Orthorhombic Zn3Ag5 from first principles

This crystal was modelled from Zn (P63/mmc) by replacing 62.5% of the Zn by Ag in an ordered pattern.

Structure relaxed by r2SCAN in the program VASP. Relaxed separately: PBEsol (VASP) and the machine-learned potential PET-OMAD-S.

Computing times, on virtual CPUs of a shared Intel Xeon server
Method | k-points | One run
r2SCAN (VASP) | 8×8×8 | not given
r2SCAN (GPAW) | 8×8×8 | 4.4 min on 8 CPUs
PBEsol (VASP) | 8×8×8 | not given
LAK (VASP) | 8×8×8 | not given
PET-OMAD-S | n/a | under 1 s on 1 CPU
One run is the wall time to compute the 8-atom cell from scratch, at fixed geometry with those k-points, plus any analysis of its bands, orbitals and charges, which differs between methods.

The density of states is a broadened average over interpolated bands, and can be 20% or more from the value at the Fermi level itself.

Orthorhombic, Amm2 (No. 38), with a = 4.625 Å, b = 5.744 Å, c = 9.668 Å
Ag 4e (1/2, 0.249, 0.409), 2b (1/2, 0, 0.663), 4d (0, 0.244, 0.089)
Zn 2b (1/2, 0, 0.163), 2a (0, 0, 0.340), 2a (0, 0, 0.836)

Formation energy (eV/atom): r2SCAN gives −0.015, PBEsol gives −0.046, PET-OMAD-S gives −0.057
Volume per atom (Å³): r2SCAN gives 16.05, PBEsol gives 15.60, PET-OMAD-S gives 15.55
Bulk modulus (GPa): PET-OMAD-S gives 110
Density of states within 0.4 eV of E_F (states/eV per atom): r2SCAN gives 0.27, PBEsol gives 0.27

It has no band gap in r2SCAN.

At 0 K, PET-OMAD-S finds no imaginary vibration in a supercell of 64 atoms.